Computed properties of HfTaS3Se (Pm)

The starting structure is that of HfS2 (P-3m1), with 1/2 of the Hf replaced by Ta and 1/4 of the S replaced by Se in one ordered arrangement.

The geometry is from r2SCAN+D3(BJ) (our DFT code, 500 eV cutoff) under symmetry constraints. Values from rVV10 (our DFT code) follow a separate relaxation.

Computing times, on virtual CPUs of a shared AMD EPYC server
Method | k-points | One run
r2SCAN+D3(BJ) (our DFT code) | 7×11×6 | 2.3 min on 1 CPU
r2SCAN+D3(BJ) (VASP) | 7×11×6 | not given
rVV10 (our DFT code) | 7×11×6 | 93 s on 1 CPU
r2SCAN (our DFT code) | 7×11×6 | 83 s on 1 CPU
TM (VASP) | 7×11×6 | not given
HSE06+D3(BJ) (our DFT code) | 7×10×6 | 1.7 min on 6 CPUs
HSEsol (our DFT code) | 7×10×6 | 96 s on 6 CPUs
One run is the wall time to compute the 6-atom cell from scratch, at fixed geometry with those k-points, plus any analysis of its bands, orbitals and charges, which differs between methods.

The formation energy's elemental references include the S8 molecule. The density of states is a broadened average over interpolated bands, and can be 20% or more from the value at the Fermi level itself.

The crystal is monoclinic (Pm). Its primitive cell in extended XYZ format, in Å:
6
Lattice="6.0016 0 -0.0037 0 3.5076 0 -0.0038 0 6.1032" pbc="T T T"
S 4.505 0 4.125
S 1.45 0 1.992
S 4.502 1.754 0.969
Se 1.605 1.754 5.118
Hf 5.959 1.754 3.027
Ta 5.975 0 0.012

Formation energy (eV/atom): r2SCAN+D3(BJ) gives −1.457, rVV10 gives −1.286
Volume per atom (Å³): r2SCAN+D3(BJ) gives 21.41, rVV10 gives 21.96
Bulk modulus (GPa): rVV10 gives 42
Density of states at E_F (states/eV per atom): r2SCAN+D3(BJ) gives 0.34, rVV10 gives 0.37
Shear modulus (GPa): rVV10 gives 28
Highest phonon at Γ (cm⁻¹): rVV10 gives 333

It has no band gap in r2SCAN+D3(BJ). It has none in HSE06+D3(BJ) or HSEsol either.

At 0 K, rVV10 finds no imaginary vibration at the zone centre.